Relaxed structures: CoPt2NiSi4

A uniaxial stress strained CoPt2NiSi4 along [001]. Positive strain is tensile. Indices refer to the conventional cell of the ordered crystal (Pm). The atoms and the rest of the lattice relaxed, so that the only stress is the imposed one.

CoPt2NiSi4 (Pm), -1% uniaxial strain along [001], relaxed in PBEsol (VASP):
{"group": "Pm", "cell": {"a": 5.309, "b": 3.429, "c": 5.774, "beta": 90.14}, "sites": [["Co", "1a", 0.0056, 0, 0.8022], ["Ni", "1a", 0.5078, 0, 0.6973], ["Pt", "1b", 0.5003, 0.5, 0.3184], ["Pt", "1b", 0.9996, 0.5, 0.1833], ["Si", "1a", 0.1724, 0, 0.4418], ["Si", "1a", 0.679, 0, 0.0608], ["Si", "1b", 0.3094, 0.5, 0.8897], ["Si", "1b", 0.8259, 0.5, 0.6065]]}

CoPt2NiSi4 (Pm), +1% uniaxial strain along [001], relaxed in PBEsol (VASP):
{"group": "Pm", "cell": {"a": 5.301, "b": 3.39, "c": 5.89, "beta": 90.14}, "sites": [["Co", "1a", 0.0051, 0, 0.8005], ["Ni", "1a", 0.5073, 0, 0.6988], ["Pt", "1b", 0.0009, 0.5, 0.1839], ["Pt", "1b", 0.5016, 0.5, 0.3181], ["Si", "1a", 0.1736, 0, 0.4444], ["Si", "1a", 0.6796, 0, 0.0579], ["Si", "1b", 0.3078, 0.5, 0.8925], ["Si", "1b", 0.824, 0.5, 0.6039]]}

CoPt2NiSi4 (Pm), +2% uniaxial strain along [001], relaxed in PBEsol (VASP):
{"group": "Pm", "cell": {"a": 5.298, "b": 3.371, "c": 5.949, "beta": 90.14}, "sites": [["Co", "1a", 0.0048, 0, 0.7997], ["Ni", "1a", 0.5071, 0, 0.6995], ["Pt", "1b", 0.0015, 0.5, 0.1842], ["Pt", "1b", 0.5022, 0.5, 0.318], ["Si", "1a", 0.1743, 0, 0.4456], ["Si", "1a", 0.68, 0, 0.0565], ["Si", "1b", 0.307, 0.5, 0.8939], ["Si", "1b", 0.8231, 0.5, 0.6026]]}

CoPt2NiSi4 (Pm), +2% uniaxial strain along [001], other dimensions held, relaxed in PBEsol (VASP):
{"group": "Pm", "cell": {"a": 5.305, "b": 3.409, "c": 5.949, "beta": 90.14}, "sites": [["Co", "1a", 0.0044, 0, 0.7991], ["Ni", "1a", 0.5065, 0, 0.7003], ["Pt", "1b", 0.002, 0.5, 0.1842], ["Pt", "1b", 0.5027, 0.5, 0.3178], ["Si", "1a", 0.1746, 0, 0.4441], ["Si", "1a", 0.6806, 0, 0.0582], ["Si", "1b", 0.3063, 0.5, 0.8926], ["Si", "1b", 0.8229, 0.5, 0.6036]]}
